Relaxed structures: ScFeSb

In ScFeSb, the spins of the Fe atoms were started parallel, alternating in sign from one plane of Fe to the next, or absent. Indices refer to the conventional cell of the ordered crystal (P63mc). The atoms, the lattice and the sizes of the moments relaxed in each state.

ScFeSb (P63mc), spins ferromagnetic, relaxed in PBEsol (VASP):
{"group": "P6_3mc", "cell": {"a": 4.328, "c": 6.546}, "sites": [["Fe", "2b", "1/3", "2/3", 0.164], ["Sb", "2b", "1/3", "2/3", 0.7564], ["Sc", "2a", 0, 0, 0.4873]]}

ScFeSb (P63mc), spins ferromagnetic, relaxed in SOGGA (VASP):
{"group": "P6_3mc", "cell": {"a": 4.324, "c": 6.479}, "sites": [["Fe", "2b", "1/3", "2/3", 0.1665], ["Sb", "2b", "1/3", "2/3", 0.7551], ["Sc", "2a", 0, 0, 0.486]]}

ScFeSb (P63mc), spins alternating (0001) planes, relaxed in PBEsol (VASP):
{"group": "P6_3mc", "cell": {"a": 4.338, "c": 6.33}, "sites": [["Fe", "2b", "1/3", "2/3", 0.1691], ["Sb", "2b", "1/3", "2/3", 0.7513], ["Sc", "2a", 0, 0, 0.4871]]}

ScFeSb (P63mc), spins alternating (0001) planes, relaxed in SOGGA (VASP):
{"group": "P6_3mc", "cell": {"a": 4.342, "c": 6.231}, "sites": [["Fe", "2b", "1/3", "2/3", 0.1739], ["Sb", "2b", "1/3", "2/3", 0.7487], ["Sc", "2a", 0, 0, 0.485]]}

ScFeSb (started in P63mc), spins alternating (11-20) planes, relaxed in PBEsol (VASP):
{"group": "Cmc2_1", "cell": {"a": 4.326, "b": 7.52, "c": 6.553}, "sites": [["Fe", "4a", 0, 0.3381, 0.1646], ["Sb", "4a", 0, 0.331, 0.7557], ["Sc", "4a", 0, 0.0004, 0.9873]]}

ScFeSb (started in P63mc), spins alternating (11-20) planes, relaxed in SOGGA (VASP):
{"group": "Cmc2_1", "cell": {"a": 4.324, "b": 7.515, "c": 6.482}, "sites": [["Fe", "4a", 0, 0.338, 0.1672], ["Sb", "4a", 0, 0.3309, 0.7543], ["Sc", "4a", 0, 0.0003, 0.9862]]}

ScFeSb (P63mc), no spin, relaxed in PBEsol (VASP):
{"group": "P6_3mc", "cell": {"a": 4.338, "c": 6.329}, "sites": [["Fe", "2b", "1/3", "2/3", 0.1692], ["Sb", "2b", "1/3", "2/3", 0.7513], ["Sc", "2a", 0, 0, 0.4871]]}

ScFeSb (P63mc), no spin, relaxed in SOGGA (VASP):
{"group": "P6_3mc", "cell": {"a": 4.342, "c": 6.23}, "sites": [["Fe", "2b", "1/3", "2/3", 0.1739], ["Sb", "2b", "1/3", "2/3", 0.7487], ["Sc", "2a", 0, 0, 0.485]]}
